Relaxed structures: V3Ge

Biaxial strain was applied to V3Ge in the (001) plane. Positive strain is tensile. The atoms and the rest of the lattice relaxed, so that the only stress is the imposed one.

V3Ge (Pm-3n), relaxed in LDA (GPAW):
{"group": "Pm-3n", "cell": {"a": 4.665}, "sites": [["Ge", "2a", 0, 0, 0], ["V", "6c", 0, 0.5, 0.25]]}

V3Ge (Pm-3n), -1.5% biaxial strain in the (001) plane, relaxed in LDA (GPAW):
{"group": "P4_2/mmc", "cell": {"a": 4.595, "c": 4.757}, "sites": [["Ge", "2c", 0, 0.5, 0], ["V", "2e", 0, 0, 0.25], ["V", "4k", 0.2401, 0.5, 0.5]]}

V3Ge (Pm-3n), -3% biaxial strain in the (001) plane, relaxed in LDA (GPAW):
{"group": "P4_2/mmc", "cell": {"a": 4.525, "c": 4.822}, "sites": [["Ge", "2c", 0, 0.5, 0], ["V", "2e", 0, 0, 0.25], ["V", "4k", 0.2366, 0.5, 0.5]]}

V3Ge (Pm-3n), -4.5% biaxial strain in the (001) plane, relaxed in LDA (GPAW):
{"group": "P4_2/mmc", "cell": {"a": 4.455, "c": 4.881}, "sites": [["Ge", "2c", 0, 0.5, 0], ["V", "2e", 0, 0, 0.25], ["V", "4k", 0.2344, 0.5, 0.5]]}

V3Ge (Pm-3n), -4.5% biaxial strain in the (001) plane, other dimensions held, relaxed in LDA (GPAW):
{"group": "P4_2/mmc", "cell": {"a": 4.455, "c": 4.665}, "sites": [["Ge", "2c", 0, 0.5, 0], ["V", "2e", 0, 0, 0.25], ["V", "4k", 0.2384, 0.5, 0.5]]}
